Relaxed structures from a DFT study of Co on Hf's site in HfO2 (P21/c)

They can include metastable forms and reference structures, such as a clean host or a free molecule. Learned potentials proposed many of the starting structures, and made any amorphous part.

A periodic cell (CoHf23O48, charge -2, net moment 3 μB), relaxed in DD-RSH-CAM:
72
Lattice="5.9776 -5.1817 -5.2301 5.9776 5.1817 -5.2301 3.3847 0 10.4407" pbc="T T T"
O 8.456 0.864 -7.036
Hf 10.221 -0.194 -6.783
Hf 7.318 -2.841 -6.282
Hf 7.292 2.404 -6.302
O 9.021 -1.706 -6.038
O 10.871 1.24 -5.33
O 6.184 3.901 -5.169
O 11.329 -1.261 -5.109
O 6.212 -1.247 -5.105
O 8.046 -3.436 -4.459
O 8.044 1.718 -4.435
Hf 9.708 -2.396 -4.166
Hf 9.752 2.827 -4.137
Hf 6.87 0.216 -3.709
Hf 11.976 0.211 -3.701
O 8.59 -0.857 -3.41
O 5.244 -3.828 -2.682
O 5.313 1.312 -2.749
O 10.415 1.342 -2.728
O 5.807 -1.337 -2.502
O 10.882 -1.323 -2.486
O 5.722 3.793 -2.478
O 7.645 -4.271 -1.778
O 2.522 0.864 -1.839
O 7.615 0.884 -1.823
O 12.721 0.88 -1.829
Hf 4.223 -0.231 -1.544
Hf 9.322 -0.211 -1.528
Hf 14.464 -0.198 -1.52
Hf 6.446 -2.845 -1.111
Hf 6.424 2.387 -1.1
O 3.057 -1.736 -0.813
O 8.152 -1.702 -0.792
O 8.144 3.464 -0.795
O 4.884 1.251 -0.137
O 9.984 1.261 -0.123
O 5.347 -1.253 0.108
O 10.454 -1.251 0.121
O 7.183 -3.461 0.81
O 7.186 1.713 0.79
O 12.284 1.719 0.789
Hf 8.899 -2.385 1.077
Hf 8.891 2.818 1.074
Hf 6.008 0.212 1.517
Hf 11.121 0.219 1.533
Co 0.94 0.18 1.581
O 2.669 -0.9 1.828
O 7.725 -0.873 1.808
O 12.814 -0.875 1.795
O 7.714 4.302 1.818
O 9.581 -3.869 2.454
O 4.466 1.34 2.477
O 9.548 1.345 2.486
O 4.963 -1.332 2.73
O 10.011 -1.341 2.726
O 10.038 3.852 2.696
O 6.766 0.891 3.393
Hf 3.311 -0.205 3.649
Hf 8.466 -0.225 3.698
Hf 5.583 -2.797 4.138
Hf 5.583 2.38 4.133
O 7.274 -1.695 4.426
O 7.259 3.499 4.425
O 9.049 -3.851 5.013
O 9.126 1.249 5.092
O 4.032 1.269 5.093
O 4.474 -1.255 5.329
O 6.344 1.713 5.999
Hf 8.075 -2.441 6.306
Hf 8.068 2.851 6.294
Hf 5.172 0.211 6.723
O 6.874 -0.896 7.025

A periodic cell (CoHf23O48, charge -3, net moment 2 μB), relaxed in DD-RSH-CAM:
72
Lattice="5.9776 -5.1817 -5.2301 5.9776 5.1817 -5.2301 3.3847 0 10.4407" pbc="T T T"
O 8.44 0.837 -7.035
Hf 10.233 -0.198 -6.793
Hf 7.32 -2.855 -6.265
Hf 7.289 2.408 -6.315
O 9.028 -1.7 -6.05
O 10.876 1.223 -5.314
O 6.146 3.842 -5.258
O 11.343 -1.264 -5.106
O 6.22 -1.245 -5.111
O 8.046 -3.378 -4.455
O 8.041 1.728 -4.438
Hf 9.709 -2.386 -4.177
Hf 9.778 2.808 -4.146
Hf 6.869 0.215 -3.719
Hf 11.977 0.214 -3.698
O 8.601 -0.84 -3.415
O 5.313 1.295 -2.762
O 10.406 1.336 -2.721
O 5.156 -3.764 -2.619
O 5.826 -1.323 -2.514
O 10.88 -1.323 -2.486
O 5.676 3.738 -2.456
O 2.522 0.855 -1.844
O 7.614 0.878 -1.825
O 12.704 0.859 -1.82
O 7.655 -4.269 -1.577
Hf 4.225 -0.24 -1.559
Hf 9.324 -0.212 -1.528
Hf 14.472 -0.2 -1.532
Hf 6.421 -2.824 -1.099
Hf 6.411 2.37 -1.101
O 3.069 -1.755 -0.833
O 8.15 -1.695 -0.789
O 8.146 3.433 -0.816
O 4.877 1.243 -0.14
O 9.983 1.262 -0.124
O 5.354 -1.251 0.093
O 10.452 -1.247 0.12
O 7.181 1.715 0.797
O 12.28 1.726 0.791
O 7.143 -3.401 0.877
Hf 8.898 -2.388 1.081
Hf 8.895 2.816 1.059
Hf 6.003 0.204 1.522
Hf 11.118 0.219 1.53
O 2.756 -0.918 1.822
O 12.817 -0.862 1.777
O 7.745 -0.847 1.799
Co 0.993 0.182 1.79
O 7.72 4.309 1.799
O 9.589 -3.884 2.426
O 4.458 1.335 2.476
O 9.544 1.348 2.48
O 10.01 -1.352 2.724
O 5.03 -1.347 2.717
O 10.053 3.85 2.66
O 6.77 0.899 3.388
Hf 3.288 -0.216 3.631
Hf 8.469 -0.23 3.697
Hf 5.589 -2.795 4.129
Hf 5.577 2.378 4.131
O 7.263 -1.677 4.425
O 7.224 3.521 4.421
O 8.983 -3.795 4.926
O 9.128 1.235 5.086
O 4.05 1.275 5.096
O 4.468 -1.255 5.308
O 6.359 1.712 5.992
Hf 8.095 -2.454 6.301
Hf 8.076 2.86 6.28
Hf 5.173 0.21 6.702
O 6.881 -0.897 7.014

A periodic cell (CoHf23O48, charge -1, net moment 4 μB), relaxed in DD-RSH-CAM:
72
Lattice="5.9776 -5.1817 -5.2301 5.9776 5.1817 -5.2301 3.3847 0 10.4407" pbc="T T T"
O 8.493 0.893 -7.036
Hf 10.209 -0.214 -6.764
Hf 7.282 -2.861 -6.289
Hf 7.298 2.421 -6.304
O 8.995 -1.737 -5.998
O 10.851 1.262 -5.372
O 11.296 -1.272 -5.122
O 6.202 -1.22 -5.103
O 6.215 4.03 -5.098
O 7.939 -3.563 -4.379
O 8.036 1.731 -4.428
Hf 9.656 -2.44 -4.146
Hf 9.733 2.832 -4.14
Hf 6.863 0.229 -3.703
Hf 11.97 0.2 -3.719
O 8.561 -0.881 -3.411
O 5.384 -3.913 -2.79
O 10.4 1.331 -2.755
O 5.32 1.373 -2.732
O 5.783 -1.345 -2.497
O 10.866 -1.343 -2.504
O 5.883 3.903 -2.5
O 12.704 0.884 -1.863
O 7.623 -4.342 -1.833
O 2.516 0.87 -1.833
O 7.611 0.873 -1.817
Hf 4.215 -0.219 -1.539
Hf 9.325 -0.215 -1.537
Hf 14.46 -0.173 -1.531
Hf 6.442 -2.83 -1.125
Hf 6.444 2.391 -1.085
O 3.05 -1.714 -0.793
O 8.158 -1.734 -0.817
O 8.163 3.464 -0.787
O 4.877 1.248 -0.122
O 9.994 1.256 -0.128
O 5.351 -1.266 0.107
O 10.455 -1.254 0.12
O 7.193 -3.499 0.755
O 7.195 1.705 0.779
O 12.3 1.696 0.779
Hf 8.897 -2.392 1.069
Hf 8.898 2.818 1.087
Hf 6.013 0.214 1.508
Hf 11.124 0.211 1.535
O 2.585 -0.868 1.842
O 7.715 -0.895 1.81
O 12.83 -0.898 1.846
Co 1.002 0.127 1.83
O 7.7 4.29 1.816
O 9.595 -3.875 2.419
O 4.452 1.316 2.478
O 9.57 1.333 2.485
O 4.912 -1.338 2.721
O 10.01 -1.349 2.732
O 10.027 3.848 2.712
O 6.773 0.907 3.37
Hf 3.37 -0.224 3.689
Hf 8.463 -0.22 3.697
Hf 5.585 -2.809 4.136
Hf 5.6 2.388 4.13
O 7.234 -1.652 4.44
O 7.283 3.515 4.437
O 8.962 -3.75 4.893
O 4.041 1.264 5.071
O 9.13 1.294 5.088
O 4.482 -1.257 5.339
O 6.364 1.722 5.988
Hf 8.079 -2.434 6.278
Hf 8.098 2.885 6.284
Hf 5.198 0.222 6.717
O 6.877 -0.896 7.037

A periodic cell (CoHf23O48, net moment 5 μB), relaxed in DD-RSH-CAM with forces of up to 0.16 eV/Å left:
72
Lattice="5.9776 -5.1817 -5.2301 5.9776 5.1817 -5.2301 3.3847 0 10.4407" pbc="T T T"
O 8.496 0.907 -7.059
Hf 10.193 -0.225 -6.762
Hf 7.273 -2.829 -6.29
Hf 7.299 2.405 -6.316
O 8.989 -1.719 -5.988
O 10.834 1.276 -5.369
O 11.297 -1.262 -5.115
O 6.202 -1.233 -5.099
O 6.228 3.998 -5.092
O 7.975 -3.526 -4.368
O 8.04 1.714 -4.446
Hf 9.688 -2.412 -4.14
Hf 9.723 2.802 -4.143
Hf 6.858 0.229 -3.706
Hf 11.976 0.188 -3.72
O 8.558 -0.882 -3.399
O 10.417 1.315 -2.754
O 5.439 -3.898 -2.748
O 5.311 1.346 -2.735
O 5.76 -1.316 -2.497
O 10.866 -1.35 -2.498
O 5.79 3.853 -2.489
O 12.742 0.902 -1.886
O 7.74 -4.231 -1.833
O 2.503 0.895 -1.829
O 7.628 0.914 -1.835
Hf 4.191 -0.194 -1.542
Hf 9.318 -0.21 -1.539
Hf 14.465 -0.183 -1.53
Hf 6.362 -2.729 -1.083
Hf 6.432 2.395 -1.095
O 3.041 -1.7 -0.777
O 8.121 -1.711 -0.81
O 8.12 3.566 -0.771
O 4.882 1.26 -0.124
O 9.998 1.26 -0.133
O 5.346 -1.263 0.109
O 10.436 -1.268 0.116
O 7.21 -3.552 0.686
O 7.211 1.701 0.76
O 12.322 1.674 0.766
Hf 8.892 -2.395 1.062
Hf 8.894 2.821 1.088
Hf 6.031 0.231 1.501
Hf 11.113 0.211 1.528
Co 0.965 0.091 1.607
O 7.7 -0.92 1.817
O 12.804 -0.902 1.846
O 7.691 4.265 1.844
O 2.556 -0.9 1.866
O 9.577 -3.861 2.434
O 4.439 1.298 2.482
O 9.559 1.336 2.48
O 4.927 -1.359 2.712
O 10.007 -1.34 2.736
O 10.027 3.855 2.712
O 6.766 0.904 3.363
Hf 3.48 -0.273 3.708
Hf 8.463 -0.217 3.699
Hf 5.609 -2.837 4.139
Hf 5.604 2.392 4.138
O 7.256 -1.671 4.449
O 7.283 3.52 4.454
O 9.024 -3.814 4.975
O 4.058 1.242 5.081
O 9.13 1.286 5.086
O 4.497 -1.275 5.334
O 6.362 1.712 5.993
Hf 8.077 -2.429 6.292
Hf 8.067 2.859 6.305
Hf 5.183 0.223 6.731
O 6.853 -0.908 7.049

A periodic cell (CoHf23O48, net moment 5 μB), relaxed in DD-RSH-CAM:
72
Lattice="5.9776 -5.1817 -5.2301 5.9776 5.1817 -5.2301 3.3847 0 10.4407" pbc="T T T"
O 8.489 0.911 -7.059
Hf 10.177 -0.217 -6.765
Hf 7.291 2.412 -6.301
O 9.002 -1.717 -5.973
O 10.861 1.269 -5.384
O 6.234 -1.253 -5.118
O 11.332 -1.248 -5.105
O 6.195 3.987 -5.069
O 8.005 -3.591 -4.4
O 8.055 1.696 -4.436
Hf 9.749 2.814 -4.158
Hf 9.844 -2.337 -4.135
Hf 6.871 0.204 -3.712
Hf 12.011 0.241 -3.71
O 8.551 -0.963 -3.397
O 5.391 -3.946 -2.806
O 10.414 1.331 -2.76
O 5.322 1.306 -2.738
O 5.774 -1.375 -2.514
O 10.899 -1.321 -2.515
O 5.763 3.804 -2.466
O 12.727 0.906 -1.852
O 7.643 -4.307 -1.795
O 2.506 0.888 -1.784
O 7.629 0.869 -1.839
Hf 4.217 -0.23 -1.54
Hf 9.336 -0.216 -1.536
Hf 14.464 -0.177 -1.512
Hf 6.45 -2.827 -1.128
Hf 6.456 2.353 -1.094
O 3.03 -1.705 -0.776
O 8.151 -1.704 -0.804
O 8.157 3.464 -0.799
O 4.861 1.27 -0.121
O 9.994 1.268 -0.134
O 5.34 -1.25 0.104
O 10.459 -1.244 0.099
O 7.187 -3.455 0.773
O 7.181 1.711 0.784
O 12.313 1.697 0.76
Hf 8.892 -2.365 1.051
Hf 8.887 2.821 1.088
Hf 6.006 0.209 1.513
Hf 11.121 0.236 1.514
O 2.549 -0.88 1.831
O 7.71 -0.879 1.819
O 12.798 -0.906 1.84
Co 0.919 0.002 1.781
O 7.721 4.315 1.819
O 9.596 -3.84 2.419
O 4.454 1.342 2.478
O 9.562 1.347 2.483
O 4.888 -1.326 2.711
O 10.008 -1.319 2.707
O 10.025 3.866 2.732
O 6.759 0.903 3.382
Hf 3.354 -0.198 3.707
Hf 8.447 -0.196 3.694
Hf 10.641 -2.786 4.05
Hf 5.577 -2.794 4.13
Hf 5.596 2.389 4.141
O 7.25 -1.656 4.443
O 7.284 3.508 4.443
O 9.044 -3.765 4.92
O 4.037 1.269 5.082
O 9.13 1.274 5.096
O 4.473 -1.25 5.344
O 6.344 1.705 6.001
Hf 8.073 -2.434 6.275
Hf 8.052 2.838 6.301
Hf 5.173 0.205 6.733
O 6.858 -0.903 7.051

A periodic cell (CoHf23O48, charge +1, net moment 6 μB), relaxed in HSE06:
72
Lattice="5.9776 -5.1817 -5.2301 5.9776 5.1817 -5.2301 3.3847 0 10.4407" pbc="T T T"
O 8.477 0.908 -7.047
Hf 10.163 -0.222 -6.762
Hf 7.289 2.406 -6.307
O 8.994 -1.727 -5.973
O 10.824 1.276 -5.364
O 6.238 -1.248 -5.114
O 11.328 -1.247 -5.115
O 6.214 4.003 -5.064
O 8.039 1.72 -4.417
O 7.997 -3.583 -4.344
Hf 9.744 2.791 -4.156
Hf 9.824 -2.341 -4.132
Hf 6.852 0.22 -3.711
Hf 12.001 0.217 -3.712
O 8.545 -0.944 -3.408
O 5.418 -3.917 -2.751
O 10.41 1.316 -2.752
O 5.303 1.327 -2.727
O 5.77 -1.337 -2.516
O 10.9 -1.334 -2.516
O 5.77 3.821 -2.479
O 12.749 0.911 -1.873
O 7.696 -4.285 -1.801
O 2.495 0.89 -1.783
O 7.63 0.886 -1.828
Hf 4.194 -0.208 -1.543
Hf 9.332 -0.212 -1.539
Hf 14.476 -0.175 -1.514
Hf 6.362 -2.744 -1.096
Hf 6.439 2.362 -1.099
O 3.039 -1.71 -0.778
O 8.136 -1.736 -0.841
O 8.128 3.548 -0.813
O 4.857 1.266 -0.11
O 9.987 1.264 -0.133
O 5.358 -1.259 0.097
O 10.447 -1.256 0.093
O 7.211 -3.527 0.696
O 7.194 1.716 0.769
O 12.322 1.681 0.766
Hf 8.898 -2.382 1.046
Hf 8.895 2.826 1.091
Hf 6.022 0.223 1.504
Hf 11.108 0.228 1.514
Co 0.9 -0.024 1.735
O 7.705 -0.906 1.796
O 12.795 -0.901 1.841
O 2.56 -0.846 1.829
O 7.714 4.292 1.826
O 9.579 -3.845 2.423
O 4.434 1.327 2.487
O 9.546 1.347 2.481
O 4.917 -1.349 2.701
O 10.012 -1.323 2.705
O 10.036 3.863 2.728
O 6.758 0.899 3.372
Hf 3.479 -0.247 3.721
Hf 8.454 -0.206 3.693
Hf 5.599 -2.825 4.136
Hf 10.632 -2.788 4.062
Hf 5.609 2.393 4.141
O 7.255 -1.659 4.444
O 7.293 3.513 4.44
O 9.047 -3.774 4.95
O 4.048 1.248 5.082
O 9.118 1.276 5.096
O 4.498 -1.267 5.338
O 6.343 1.715 6.008
Hf 8.074 -2.428 6.281
Hf 8.051 2.845 6.305
Hf 5.177 0.212 6.737
O 6.856 -0.899 7.046

A periodic cell (CoHf23O48, net moment 5 μB), relaxed in HSE06:
72
Lattice="5.9776 -5.1817 -5.2301 5.9776 5.1817 -5.2301 3.3847 0 10.4407" pbc="T T T"
O 8.484 0.903 -7.047
Hf 10.185 -0.221 -6.768
Hf 7.287 2.407 -6.301
O 9.004 -1.72 -5.987
O 10.847 1.269 -5.378
O 6.241 -1.247 -5.117
O 11.337 -1.249 -5.106
O 6.204 3.986 -5.081
O 8.007 -3.587 -4.399
O 8.051 1.707 -4.422
Hf 9.758 2.809 -4.157
Hf 9.834 -2.345 -4.141
Hf 6.861 0.212 -3.711
Hf 12.006 0.241 -3.714
O 8.55 -0.956 -3.405
O 5.38 -3.94 -2.797
O 10.405 1.329 -2.756
O 5.311 1.311 -2.735
O 5.783 -1.374 -2.513
O 10.904 -1.327 -2.519
O 5.775 3.807 -2.475
O 7.645 -4.308 -1.785
O 2.502 0.88 -1.774
O 7.624 0.86 -1.826
O 12.719 0.895 -1.842
Hf 4.219 -0.226 -1.541
Hf 9.34 -0.217 -1.533
Hf 14.468 -0.173 -1.508
Hf 6.446 -2.834 -1.128
Hf 6.449 2.356 -1.098
O 3.038 -1.713 -0.786
O 8.154 -1.712 -0.81
O 8.161 3.457 -0.816
O 4.856 1.265 -0.117
O 9.984 1.265 -0.13
O 5.35 -1.248 0.099
O 10.468 -1.244 0.096
O 7.184 -3.448 0.784
O 7.177 1.72 0.792
O 12.304 1.707 0.773
Hf 8.9 -2.366 1.061
Hf 8.893 2.824 1.084
Hf 6.003 0.212 1.513
Hf 11.116 0.236 1.515
O 2.555 -0.863 1.816
O 7.715 -0.872 1.807
O 12.802 -0.897 1.826
Co 0.917 0.012 1.764
O 7.727 4.32 1.811
O 9.59 -3.843 2.425
O 4.445 1.342 2.482
O 9.55 1.35 2.485
O 4.895 -1.326 2.707
O 10.02 -1.321 2.707
O 10.035 3.864 2.728
O 6.756 0.895 3.391
Hf 3.359 -0.198 3.71
Hf 8.454 -0.203 3.694
Hf 5.573 -2.797 4.131
Hf 10.637 -2.794 4.062
Hf 5.594 2.385 4.141
O 7.252 -1.661 4.434
O 7.291 3.499 4.429
O 9.032 -3.768 4.928
O 4.028 1.268 5.085
O 9.119 1.272 5.097
O 4.484 -1.248 5.343
O 6.34 1.716 6.011
Hf 8.078 -2.433 6.276
Hf 8.06 2.844 6.303
Hf 5.174 0.209 6.733
O 6.865 -0.898 7.042

A periodic cell (CoHf23O48, charge +1, net moment 6 μB), relaxed in DD-RSH-CAM:
72
Lattice="5.9776 -5.1817 -5.2301 5.9776 5.1817 -5.2301 3.3847 0 10.4407" pbc="T T T"
O 8.491 0.92 -7.066
Hf 10.159 -0.224 -6.755
Hf 7.297 2.404 -6.312
O 8.989 -1.718 -5.955
O 10.831 1.287 -5.378
O 6.231 -1.244 -5.116
O 11.323 -1.243 -5.107
O 6.196 4.013 -5.047
O 8.045 1.707 -4.439
O 7.985 -3.567 -4.302
Hf 9.837 -2.332 -4.125
Hf 9.725 2.802 -4.15
Hf 6.86 0.218 -3.714
Hf 12.008 0.222 -3.717
O 8.545 -0.953 -3.394
O 5.453 -3.926 -2.783
O 10.42 1.319 -2.761
O 5.317 1.322 -2.734
O 5.755 -1.334 -2.516
O 10.895 -1.33 -2.513
O 5.761 3.818 -2.463
O 12.759 0.928 -1.895
O 7.676 -4.306 -1.77
O 2.497 0.906 -1.792
O 7.637 0.895 -1.846
Hf 4.187 -0.201 -1.547
Hf 9.328 -0.211 -1.54
Hf 14.47 -0.172 -1.513
Hf 6.357 -2.725 -1.095
Hf 6.454 2.36 -1.094
O 3.028 -1.693 -0.766
O 8.118 -1.705 -0.818
O 8.134 3.536 -0.786
O 4.866 1.271 -0.115
O 10.004 1.263 -0.138
O 5.344 -1.26 0.1
O 10.44 -1.26 0.095
O 7.226 -3.55 0.658
O 12.338 1.665 0.747
O 7.202 1.701 0.762
Hf 8.893 -2.383 1.035
Hf 8.889 2.823 1.094
Hf 6.026 0.221 1.505
Hf 11.115 0.226 1.509
Co 0.878 -0.057 1.741
O 7.694 -0.922 1.816
O 7.706 4.282 1.843
O 2.551 -0.858 1.856
O 12.79 -0.913 1.859
O 9.59 -3.843 2.41
O 4.444 1.324 2.479
O 9.56 1.34 2.473
O 4.916 -1.348 2.707
O 10.006 -1.321 2.704
O 10.024 3.864 2.737
O 6.766 0.908 3.36
Hf 3.48 -0.265 3.72
Hf 8.451 -0.201 3.691
Hf 10.63 -2.776 4.047
Hf 5.607 -2.825 4.134
Hf 5.608 2.391 4.139
O 7.249 -1.647 4.457
O 7.282 3.522 4.455
O 9.058 -3.76 4.927
O 4.054 1.246 5.069
O 9.127 1.285 5.087
O 4.493 -1.272 5.343
O 6.349 1.704 5.995
Hf 8.075 -2.426 6.27
Hf 8.043 2.837 6.306
Hf 5.176 0.211 6.734
O 6.845 -0.909 7.058

A periodic cell (CoHf23O48, net moment 3 μB), relaxed in DD-RSH-CAM:
72
Lattice="5.9776 -5.1817 -5.2301 5.9776 5.1817 -5.2301 3.3847 0 10.4407" pbc="T T T"
O 8.494 0.894 -7.063
Hf 10.211 -0.21 -6.776
Hf 7.292 2.39 -6.315
O 9.002 -1.718 -5.971
O 10.837 1.277 -5.331
O 6.172 3.882 -5.162
O 6.238 -1.287 -5.095
O 11.344 -1.237 -5.112
O 8.041 1.704 -4.439
O 8.043 -3.524 -4.334
Hf 9.846 -2.329 -4.133
Hf 9.703 2.833 -4.121
Hf 6.865 0.21 -3.711
Hf 11.999 0.238 -3.709
O 8.553 -0.949 -3.39
O 5.386 -3.852 -2.684
O 5.31 1.307 -2.742
O 10.421 1.336 -2.736
O 5.763 -1.311 -2.499
O 10.895 -1.315 -2.507
O 5.732 3.795 -2.478
O 7.638 0.902 -1.859
O 12.765 0.924 -1.881
O 2.494 0.893 -1.788
O 7.703 -4.217 -1.611
Hf 4.192 -0.198 -1.535
Hf 9.32 -0.212 -1.531
Hf 14.463 -0.206 -1.528
Hf 6.336 -2.732 -1.074
Hf 6.449 2.379 -1.118
O 3.027 -1.7 -0.769
O 8.102 -1.657 -0.776
O 8.163 3.475 -0.788
O 4.868 1.28 -0.122
O 10.009 1.252 -0.125
O 10.443 -1.268 0.105
O 5.325 -1.243 0.117
O 7.224 -3.517 0.703
O 7.2 1.693 0.765
O 12.335 1.671 0.762
Hf 8.894 -2.376 1.048
Hf 8.892 2.811 1.084
Co 0.838 0.064 1.476
Hf 6.028 0.225 1.514
Hf 11.125 0.218 1.522
O 7.7 -0.919 1.835
O 12.801 -0.905 1.837
O 7.707 4.282 1.83
O 2.604 -0.847 1.887
O 9.586 -3.844 2.437
O 4.478 1.342 2.482
O 9.561 1.333 2.481
O 4.949 -1.341 2.729
O 10.013 -1.33 2.72
O 10.031 3.858 2.703
O 6.777 0.903 3.378
Hf 3.432 -0.273 3.693
Hf 8.452 -0.219 3.7
Hf 5.604 -2.823 4.142
Hf 10.646 -2.787 4.079
Hf 5.594 2.381 4.143
O 7.246 3.523 4.45
O 7.276 -1.679 4.466
O 9.101 -3.856 5.009
O 4.036 1.243 5.079
O 9.129 1.232 5.095
O 4.499 -1.275 5.335
O 6.34 1.694 6
Hf 8.076 -2.432 6.309
Hf 8.049 2.831 6.305
Hf 5.164 0.203 6.732
O 6.847 -0.911 7.058
